Relaxed structures: Sr3TiO5

In Sr3TiO5, one Sr atom in 12 (10-fold site) was replaced by Na or Rb. All runs used one cell of 36 atoms, in which the atoms and the lattice relaxed.

Sr3TiO5 (I4/mcm), relaxed in r2SCAN (our DFT code):
{"group": "I4/mcm", "cell": {"a": 6.896, "c": 11.452}, "sites": [["O", "4c", 0, 0, 0], ["O", "16l", 0.1453, 0.3547, 0.1526], ["Sr", "4a", 0, 0, 0.25], ["Sr", "8h", 0.1791, 0.3209, 0.5], ["Ti", "4b", 0, 0.5, 0.25]]}

Sr3TiO5 (I4/mcm), relaxed in PBEsol (our DFT code):
{"group": "I4/mcm", "cell": {"a": 6.839, "c": 11.39}, "sites": [["O", "4c", 0, 0, 0], ["O", "16l", 0.1465, 0.3535, 0.1524], ["Sr", "4a", 0, 0, 0.25], ["Sr", "8h", 0.1786, 0.3214, 0.5], ["Ti", "4b", 0, 0.5, 0.25]]}

Sr3TiO5 (I4/mcm), relaxed in BEEF-vdW (VASP):
{"group": "I4/mcm", "cell": {"a": 7.026, "c": 11.575}, "sites": [["O", "4c", 0, 0, 0], ["O", "16l", 0.1441, 0.3559, 0.1529], ["Sr", "4a", 0, 0, 0.25], ["Sr", "8h", 0.1817, 0.3183, 0.5], ["Ti", "4b", 0, 0.5, 0.25]]}

Sr3TiO5 (I4/mcm), relaxed in r2SCAN+D3(BJ)-ATM (our DFT code):
{"group": "I4/mcm", "cell": {"a": 6.865, "c": 11.423}, "sites": [["O", "4c", 0, 0, 0], ["O", "16l", 0.1458, 0.3542, 0.1526], ["Sr", "4a", 0, 0, 0.25], ["Sr", "8h", 0.1782, 0.3218, 0.5], ["Ti", "4b", 0, 0.5, 0.25]]}

Na substituting for Sr (10-fold site) in Sr3TiO5 (I4/mcm), 1 in 12, spin-polarized, relaxed in r2SCAN (our DFT code):
{"group": "P422", "cell": {"a": 6.899, "c": 11.435}, "sites": [["Na", "1a", 0, 0, 0], ["O", "2g", 0, 0, 0.2639], ["O", "2h", 0.5, 0.5, 0.2568], ["O", "8p", 0.1461, 0.3559, 0.5979], ["O", "8p", 0.1508, 0.3657, 0.8989], ["Sr", "1b", 0, 0, 0.5], ["Sr", "1c", 0.5, 0.5, 0], ["Sr", "1d", 0.5, 0.5, 0.5], ["Sr", "8p", 0.1775, 0.3198, 0.2484], ["Ti", "2e", 0, 0.5, 0], ["Ti", "2f", 0, 0.5, 0.5]]}

Na substituting for Sr (10-fold site) in Sr3TiO5 (I4/mcm), 1 in 12, spin-polarized, relaxed in PBEsol (our DFT code):
{"group": "P422", "cell": {"a": 6.842, "c": 11.379}, "sites": [["Na", "1a", 0, 0, 0], ["O", "2g", 0, 0, 0.2647], ["O", "2h", 0.5, 0.5, 0.2575], ["O", "8p", 0.1473, 0.3549, 0.5981], ["O", "8p", 0.1522, 0.365, 0.8986], ["Sr", "1b", 0, 0, 0.5], ["Sr", "1c", 0.5, 0.5, 0], ["Sr", "1d", 0.5, 0.5, 0.5], ["Sr", "8p", 0.1773, 0.3204, 0.2486], ["Ti", "2e", 0, 0.5, 0], ["Ti", "2f", 0, 0.5, 0.5]]}

Na substituting for Sr (10-fold site) in Sr3TiO5 (I4/mcm), 1 in 12, spin-polarized, relaxed in BEEF-vdW (VASP):
{"group": "P422", "cell": {"a": 7.032, "c": 11.544}, "sites": [["Na", "1a", 0, 0, 0], ["O", "2g", 0, 0, 0.2638], ["O", "2h", 0.5, 0.5, 0.2564], ["O", "8p", 0.1449, 0.3572, 0.5977], ["O", "8p", 0.1494, 0.3664, 0.8992], ["Sr", "1b", 0, 0, 0.5], ["Sr", "1c", 0.5, 0.5, 0], ["Sr", "1d", 0.5, 0.5, 0.5], ["Sr", "8p", 0.1797, 0.3174, 0.2482], ["Ti", "2e", 0, 0.5, 0], ["Ti", "2f", 0, 0.5, 0.5]]}

Na substituting for Sr (10-fold site) in Sr3TiO5 (I4/mcm), 1 in 12, spin-polarized, relaxed in r2SCAN+D3(BJ)-ATM (our DFT code):
{"group": "P422", "cell": {"a": 6.867, "c": 11.407}, "sites": [["Na", "1a", 0, 0, 0], ["O", "2g", 0, 0, 0.2637], ["O", "2h", 0.5, 0.5, 0.2567], ["O", "8p", 0.1466, 0.3554, 0.598], ["O", "8p", 0.1512, 0.365, 0.8989], ["Sr", "1b", 0, 0, 0.5], ["Sr", "1c", 0.5, 0.5, 0], ["Sr", "1d", 0.5, 0.5, 0.5], ["Sr", "8p", 0.1767, 0.3205, 0.2484], ["Ti", "2e", 0, 0.5, 0], ["Ti", "2f", 0, 0.5, 0.5]]}

Rb substituting for Sr (10-fold site) in Sr3TiO5 (I4/mcm), 1 in 12, spin-polarized, relaxed in r2SCAN (our DFT code):
{"group": "P422", "cell": {"a": 6.953, "c": 11.424}, "sites": [["O", "2g", 0, 0, 0.2694], ["O", "2h", 0.5, 0.5, 0.26], ["O", "8p", 0.1454, 0.3574, 0.5979], ["O", "8p", 0.1518, 0.3701, 0.898], ["Rb", "1a", 0, 0, 0], ["Sr", "1b", 0, 0, 0.5], ["Sr", "1c", 0.5, 0.5, 0], ["Sr", "1d", 0.5, 0.5, 0.5], ["Sr", "8p", 0.1802, 0.3211, 0.2499], ["Ti", "2e", 0, 0.5, 0], ["Ti", "2f", 0, 0.5, 0.5]]}

Rb substituting for Sr (10-fold site) in Sr3TiO5 (I4/mcm), 1 in 12, spin-polarized, relaxed in PBEsol (our DFT code):
{"group": "P422", "cell": {"a": 6.894, "c": 11.366}, "sites": [["O", "2g", 0, 0, 0.2695], ["O", "2h", 0.5, 0.5, 0.2606], ["O", "8p", 0.1466, 0.3563, 0.5982], ["O", "8p", 0.1531, 0.3692, 0.8977], ["Rb", "1a", 0, 0, 0], ["Sr", "1b", 0, 0, 0.5], ["Sr", "1c", 0.5, 0.5, 0], ["Sr", "1d", 0.5, 0.5, 0.5], ["Sr", "8p", 0.1798, 0.3214, 0.25], ["Ti", "2e", 0, 0.5, 0], ["Ti", "2f", 0, 0.5, 0.5]]}

Rb substituting for Sr (10-fold site) in Sr3TiO5 (I4/mcm), 1 in 12, spin-polarized, relaxed in BEEF-vdW (VASP):
{"group": "P422", "cell": {"a": 7.091, "c": 11.541}, "sites": [["O", "2g", 0, 0, 0.2705], ["O", "2h", 0.5, 0.5, 0.2601], ["O", "8p", 0.1443, 0.3588, 0.5977], ["O", "8p", 0.1504, 0.3709, 0.8983], ["Rb", "1a", 0, 0, 0], ["Sr", "1b", 0, 0, 0.5], ["Sr", "1c", 0.5, 0.5, 0], ["Sr", "1d", 0.5, 0.5, 0.5], ["Sr", "8p", 0.1831, 0.3194, 0.25], ["Ti", "2e", 0, 0.5, 0], ["Ti", "2f", 0, 0.5, 0.5]]}

Rb substituting for Sr (10-fold site) in Sr3TiO5 (I4/mcm), 1 in 12, spin-polarized, relaxed in r2SCAN+D3(BJ)-ATM (our DFT code):
{"group": "P422", "cell": {"a": 6.922, "c": 11.397}, "sites": [["O", "2g", 0, 0, 0.269], ["O", "2h", 0.5, 0.5, 0.26], ["O", "8p", 0.1459, 0.3568, 0.598], ["O", "8p", 0.1522, 0.3695, 0.8979], ["Rb", "1a", 0, 0, 0], ["Sr", "1b", 0, 0, 0.5], ["Sr", "1c", 0.5, 0.5, 0], ["Sr", "1d", 0.5, 0.5, 0.5], ["Sr", "8p", 0.1794, 0.3218, 0.2499], ["Ti", "2e", 0, 0.5, 0], ["Ti", "2f", 0, 0.5, 0.5]]}
